Mn5B3O9F (Cm)

The starting structure is that of Cd5B3O9F (Cm), with Cd replaced by Mn.

VASP relaxed the atoms and the lattice in PBE+U, with PBE PAW potentials (B, O, F, Mn_pv), a 520 eV cutoff, Gaussian smearing of 0.05 eV, U = 3.9 eV on Mn d and 3×3×7 k-points along the computed cell's own vectors. r2SCAN was run once at that geometry, with no U, from the same starting spins. The spins are collinear and spin–orbit coupling is left out, so no moment has an orbital part. An atom's moment is the part within a sphere round it, so the atoms' moments needn't add up to the cell's. In a test, such moments on V to Ni lay typically 0.2 to 0.4 μB from measured ordered moments. In a test, a search of spin orders like the one below ended with antiparallel spins for three in four known antiferromagnets, and with parallel ones for seven in eight ferromagnets.

Computing times, on virtual CPUs of a shared server
Method | k-points | Work | Runs | Total CPU time
PBE+U (VASP) | 3×3×7 | 1 cell of 18 atoms, relaxed | 6 | 1.9 h
r2SCAN (VASP) | 3×3×7 | 1 cell of 18 atoms, fixed geometry | 1 | 38 min
A total includes any relaxation, mostly from another method's geometry, and further runs for band edges, spin states, other properties or references, whose cells and meshes can differ.

The PBE+U formation energy is against the pure elements, each relaxed by the same method but with no U on Mn. It includes the fitted corrections of Wang et al. (2021) that the Materials Project uses: −0.687 eV for each O, −0.462 eV for each F and −1.668 eV for each Mn. In a test on known compounds, such values lay typically 0.05 eV per atom from measured enthalpies, and over 0.18 in one case of ten. It doesn't show whether the crystal is stable against other compounds.

The crystal is monoclinic (Cm). Its 18-atom cell in JSON:
{"lattice_angstrom": [[3.9192, -7.9254, 0.0228], [3.9192, 7.9254, 0.0228], [-0.5666, 0.0, 3.2408]], "species": ["B", "B", "B", "O", "O", "O", "O", "O", "O", "O", "O", "O", "F", "Mn", "Mn", "Mn", "Mn", "Mn"], "fractional": [[0.9598, 0.3539, 0.8315], [0.3539, 0.9598, 0.8315], [0.5955, 0.5955, 0.4678], [0.8859, 0.4394, 0.0102], [0.4394, 0.8859, 0.0102], [0.7598, 0.6079, 0.5108], [0.6079, 0.7598, 0.5108], [0.1566, 0.449, 0.861], [0.449, 0.1566, 0.861], [0.4171, 0.4171, 0.3809], [0.8269, 0.1679, 0.6239], [0.1679, 0.8269, 0.6239], [0.0395, 0.0395, 0.1734], [0.246, 0.246, 0.8042], [0.9717, 0.7307, 0.0749], [0.7307, 0.9717, 0.0749], [0.6572, 0.3077, 0.4266], [0.3077, 0.6572, 0.4266]]}

Spin moments in μB, in the same order of atoms:
PBE+U: 0.00 0.00 0.00 0.02 0.02 0.00 0.00 0.04 0.04 0.05 −0.02 −0.02 0.00 4.66 −4.64 −4.64 4.64 4.64
r2SCAN: 0.00 0.00 0.00 0.02 0.02 −0.01 −0.01 0.06 0.06 0.07 −0.03 −0.03 0.00 4.59 −4.57 −4.57 4.57 4.57

Property | Method and value
Net spin moment of the 18-atom cell | PBE+U gives 5.00 μB, r2SCAN gives 5.00 μB
Formation energy | PBE+U gives −2.474 eV/atom
Volume | PBE+U gives 11.20 Å³ per atom

In PBE+U the state given has antiparallel spins that don't cancel, and a gap at the computed k-points. Its spins started with sizes of 5 μB on Mn. The crystal was first relaxed from a start with parallel spins, and two other patterns of signs were then tried at that geometry. The lower lay 7 meV per atom of Mn below the first state, so it was relaxed in its turn and is the one given. The first had parallel spins, with a net moment of 25.00 μB for this cell. So small a difference leaves the true order open. The relaxation kept the symmetry of the atoms and their starting spins. Any distortions of under 0.02 Å were then averaged out.